ScZrP2 (P4/mmm)

The starting structure is a calculated one from the Alexandria database (agm003186653).

Method
We optimised the atoms and lattice with plane-wave r2SCAN in our DFT code, keeping the symmetry. We then ran the hybrid HSE06 (our DFT code) on the result. For comparison we relaxed it with PBEsol (Quantum ESPRESSO) and the machine-learned potential PET-OMAD-S.

Computing times, on virtual CPUs of a shared AMD EPYC server
Method | k-points | One run
r2SCAN (our DFT code) | 10×10×7 | 32 s on 1 CPU
r2SCAN (VASP) | 10×10×7 | not given
PBEsol (Quantum ESPRESSO) | 10×10×7 | not given
r2SCAN (our DFT code, second run) | 10×10×7 | 19 s on 1 CPU
OFR2 (VASP) | 10×10×7 | not given
HSE06 (our DFT code) | 10×10×7 | 57 s on 4 CPUs
HSE12s (our DFT code) | 10×10×7 | 57 s on 4 CPUs
PET-OMAD-S | n/a | under 1 s on 1 CPU
One run is the wall time to compute the 4-atom cell from scratch, at fixed geometry with those k-points, plus any analysis of its bands, orbitals and charges, which differs between methods.

The formation energy's elemental references include orthorhombic P. The Fermi velocity is from interpolated bands, which at times puts it 10 to 20% too low. HSE06 tends to make a metal's bands too wide and its moments too large, so a GGA is often nearer to measurement. The density of states is a broadened average over interpolated bands, and can be 20% or more from the value at the Fermi level itself.

Structure
The crystal is tetragonal (P4/mmm). Its primitive cell in extended XYZ format, in Å:
4
Lattice="3.7508 0 0 0 3.7508 0 0 0 5.2826" pbc="T T T"
P 0 0 2.641
P 1.875 1.875 0
Sc 0 0 0
Zr 1.875 1.875 2.641

Properties
Property | Method and value
Formation energy (eV/atom) | r2SCAN gives −1.642, PBEsol gives −1.527, PET-OMAD-S gives −1.530
Volume per atom (Å³) | r2SCAN gives 18.58, PBEsol gives 17.93, PET-OMAD-S gives 17.91
Bulk modulus (GPa) | PET-OMAD-S gives 122
Density of states at E_F (states/eV per atom) | r2SCAN gives 0.33, HSE06 gives 0.28, PBEsol gives 0.34
Mean Fermi velocity (10⁵ m/s) | r2SCAN gives 7.4, HSE06 gives 8.6, PBEsol gives 7.2

It has no band gap in r2SCAN, and the states at the Fermi level are mainly Zr d and Sc d. It has none in HSE06 or HSE12s either.

Stability
At 0 K, PET-OMAD-S finds no imaginary vibration in a supercell of 32 atoms.